Rb2LaInO4 (P2/m)

Rb2LaInO4 was derived from K2LaYO4 (P2/m) by replacing K by Rb, then replacing Y by In.

We optimised the atoms and lattice with plane-wave r2SCAN in VASP, keeping the symmetry. We then ran the hybrid HSE06 (VASP) on the result. For comparison we relaxed it with PBEsol (VASP) and the machine-learned potential SevenNet-l3i5+D3(BJ).

Computing times, on virtual CPUs of a shared Intel Xeon server
Method | k-points | One run
r2SCAN (VASP) | 5×8×4 | 11 min on 2 CPUs
PBEsol (VASP) | 5×8×4 | 96 s on 2 CPUs
mBEEF (VASP) | 5×8×4 | 4.2 min on 2 CPUs
mBJ (VASP) | 5×8×4 | 8.1 min on 1 CPU
N12-SX (VASP) | 3×5×3 | 5.2 min on 16 CPUs
HSE06 (VASP) | 3×5×3 | 9 min on 16 CPUs
SevenNet-l3i5+D3(BJ) | n/a | under 1 s on 1 CPU
One run is the wall time to compute the 8-atom cell from scratch, at fixed geometry with those k-points, plus any analysis of its bands, orbitals and charges, which differs between methods. Semilocal runs correct the energies, forces and stresses of N12-SX (VASP) and HSE06 (VASP) for a coarse k-mesh, and a single run's time leaves them out.

The HSE06 k-mesh is coarse, which can put its gap about 0.05 eV off.

Band gap (eV): r2SCAN gives 2.41, HSE06 gives 3.36, PBEsol gives 1.75
Formation energy (eV/atom): r2SCAN gives −2.258, PBEsol gives −2.082, SevenNet-l3i5+D3(BJ) gives −2.123
Volume per atom (Å³): r2SCAN gives 17.65, PBEsol gives 17.35, SevenNet-l3i5+D3(BJ) gives 17.60
Bulk modulus (GPa): r2SCAN gives 82, PBEsol gives 79, SevenNet-l3i5+D3(BJ) gives 76
Harmonic-mean electron mass (m_e): r2SCAN gives 0.338, HSE06 gives 0.329, PBEsol gives 0.312
Harmonic-mean hole mass (m_e): r2SCAN gives 1.50, HSE06 gives 1.44, PBEsol gives 1.42

In r2SCAN the gap is indirect; the valence edge is mainly O p. mBJ in the program VASP disagrees on the harmonic-mean electron mass, giving 0.457 m_e.

At 0 K, local-orbital vdW-DF-cx in the program SIESTA finds no imaginary vibration at the zone centre.

The crystal is monoclinic (P2/m). Its primitive cell in POSCAR format:
Rb2LaInO4
1.0
6.0749 0 -0.0288
0 3.5664 0
-2.0539 0 6.5279
O Rb In La
4 2 1 1
Direct
0.2464 0 0.6817
0.7536 0 0.3183
0.2905 0.5 0.3195
0.7095 0.5 0.6805
0 0 0
0.5 0.5 0
0.5 0 0.5
0 0.5 0.5

Rb has 6 O at 2.85 to 3.00 Å; La has 6 O at 2.42 to 2.44 Å; In has 6 O at 2.26 to 2.32 Å.